Relaxed structures: Fe3Co2Ni3

The amount of Mn in Fe3Co2Ni3 was varied, by putting it in place of one Fe atom (site 1 of 3) in cells of 32 and 16 atoms. In each cell the atoms and the lattice relaxed.

Mn substituting for Fe (site 1 of 3) in Fe3Co2Ni3 (P4mm), 8.33% Mn, spin-polarized, relaxed in PBEsol (doubtful):
{"group": "I4mm", "cell": {"a": 4.909, "c": 28.196}, "sites": [["Co", "2a", 0, 0, 0.4398], ["Co", "2a", 0, 0, 0.9388], ["Co", "4b", 0, 0.5, 0.4391], ["Co", "8c", 0.2492, 0.2492, 0.2496], ["Fe", "2a", 0, 0, 0.3111], ["Fe", "4b", 0, 0.5, 0.3108], ["Fe", "8c", 0.2497, 0.2497, 0.3755], ["Fe", "8c", 0.25, 0.25, 0.6247], ["Mn", "2a", 0, 0, 0.8121], ["Ni", "2a", 0, 0, 0.0624], ["Ni", "2a", 0, 0, 0.1879], ["Ni", "2a", 0, 0, 0.5623], ["Ni", "2a", 0, 0, 0.6879], ["Ni", "4b", 0, 0.5, 0.0624], ["Ni", "4b", 0, 0.5, 0.1877], ["Ni", "8c", 0.2496, 0.2496, 0.9997]]}

Mn substituting for Fe (site 1 of 3) in Fe3Co2Ni3 (P4mm), 16.7% Mn, spin-polarized, relaxed in PBEsol (doubtful):
16
Lattice="0 3.4728 0 -3.4728 0 0 1.7364 -1.7364 14.0401" pbc="T T T"
Ni -1.736 0 1.74
Ni 0 1.736 1.737
Fe 0 0 3.516
Fe -1.736 1.736 3.516
Ni -1.736 0 5.274
Ni 0 1.736 5.271
Ni 0 0 7.038
Ni -1.736 1.736 7.038
Co -1.736 0 8.74
Co 0 1.736 8.747
Fe 0 0 10.529
Fe -1.736 1.736 10.529
Mn -1.736 0 12.299
Fe 0 1.736 12.327
Co 0 0 14.03
Co -1.736 1.736 14.03
